Magnetic moments of Hf3Cr2InGa5 (Pmmn)

The starting structure is that of Zr3Cr2Ga6 (Pmmn), with the Ga on one of its sites replaced by In, and Zr replaced by Hf.

VASP relaxed the atoms and the lattice in PBE, with PBE PAW potentials (Cr_pv, Ga_d, In_d, Hf_pv), a 520 eV cutoff, Gaussian smearing of 0.1 eV and 5×3×4 k-points along the computed cell's own vectors. The spins are collinear and spin–orbit coupling is left out, so no moment has an orbital part. An atom's moment is the part within a sphere round it, so the atoms' moments needn't add up to the cell's. In a test, a search of spin orders like the one below ended with antiparallel spins for three in four known antiferromagnets, and with parallel ones for seven in eight ferromagnets.

Computing times, on virtual CPUs of a shared Intel Xeon server
Method | k-points | Work | Runs | Total CPU time
PBE (VASP) | 5×3×4 | 1 cell of 22 atoms, relaxed | 5 | 7.3 h
A total includes any relaxation, mostly from another method's geometry, and further runs for band edges, spin states, other properties or references, whose cells and meshes can differ.

The PBE formation energy is against the pure elements, each relaxed by the same method, and has no fitted corrections. In a test on known compounds, such values lay typically 0.05 eV per atom from measured enthalpies, and over 0.18 in one case of ten. It doesn't show whether the crystal is stable against other compounds.

The crystal is orthorhombic, Pmmn (No. 59, origin choice 1), with a = 5.397 Å, b = 8.981 Å, c = 7.698 Å. These and the sites are of the conventional cell, and the computed one has 22 atoms.

Element | Site | Position | Spin moment in PBE (μB)
Cr | 4d | 1/4, 1/4, 1/2 | 0.25
Ga | 4e | 0, 0.3064, 0.7697 | 0.00
Ga | 2a | 0, 0, 0.3664 | −0.01
Ga | 4f | 0.2453, 0, 0.0374 | 0.00
In | 2b | 0, 1/2, 0.4392 | −0.01
Hf | 4e | 0, 0.2718, 0.1499 | −0.02
Hf | 2a | 0, 0, 0.7202 | −0.03

Property | Method and value
Net spin moment of the 22-atom cell | PBE gives 0.79 μB
Formation energy | PBE gives −0.256 eV/atom
Volume | PBE gives 16.96 Å³ per atom

In PBE the state given has parallel spins, and no gap or one of under 0.1 eV. Its spins started with sizes of 3 μB on Cr. The crystal was first relaxed from a start with parallel spins, and two other patterns of signs were then tried at that geometry. The first state is the one given. The nearest other had antiparallel spins that cancel, and lay within 1 meV per atom of Cr of it, above or below. So small a difference leaves the true order open. The relaxation kept the symmetry of the atoms and their starting spins. Any distortions of under 0.02 Å were then averaged out.